Relaxed structures: HfAuCu4

In HfAuCu4, a fraction x of the Au atoms was replaced by Ag. Every composition used one cell of 24 atoms with 4 of these sites, and the atoms and the lattice relaxed.

Hf4AgAu3Cu16 (P-43m), relaxed in PBEsol (VASP):
{"group": "P-43m", "cell": {"a": 6.856}, "sites": [["Ag", "1b", 0.5, 0.5, 0.5], ["Au", "3d", 0, 0, 0.5], ["Cu", "4e", 0.1253, 0.1253, 0.8747], ["Cu", "12i", 0.1261, 0.3754, 0.6246], ["Hf", "4e", 0.2482, 0.2482, 0.2482]]}

Hf2AgAuCu8 (P-4m2), relaxed in r2SCAN (VASP):
{"group": "P-4m2", "cell": {"a": 4.874, "c": 6.895}, "sites": [["Ag", "1c", 0.5, 0.5, 0.5], ["Au", "1a", 0, 0, 0], ["Cu", "4j", 0, 0.2511, 0.6241], ["Cu", "4k", 0.2504, 0.5, 0.8737], ["Hf", "2g", 0, 0.5, 0.2459]]}

Hf2AgAuCu8 (P-4m2), relaxed in PBEsol (VASP):
{"group": "P-4m2", "cell": {"a": 4.849, "c": 6.86}, "sites": [["Ag", "1c", 0.5, 0.5, 0.5], ["Au", "1a", 0, 0, 0], ["Cu", "4j", 0, 0.2511, 0.6241], ["Cu", "4k", 0.2503, 0.5, 0.8737], ["Hf", "2g", 0, 0.5, 0.2463]]}

Hf4Ag3AuCu16 (P-43m), relaxed in PBEsol (VASP):
{"group": "P-43m", "cell": {"a": 6.861}, "sites": [["Ag", "3c", 0, 0.5, 0.5], ["Au", "1a", 0, 0, 0], ["Cu", "4e", 0.375, 0.375, 0.375], ["Cu", "12i", 0.1258, 0.1258, 0.3757], ["Hf", "4e", 0.2481, 0.2481, 0.7519]]}

HfAgCu4 (F-43m), relaxed in PBEsol (VASP):
{"group": "F-43m", "cell": {"a": 6.864}, "sites": [["Ag", "4c", 0.25, 0.25, 0.25], ["Cu", "16e", 0.1247, 0.1247, 0.6247], ["Hf", "4a", 0, 0, 0]]}
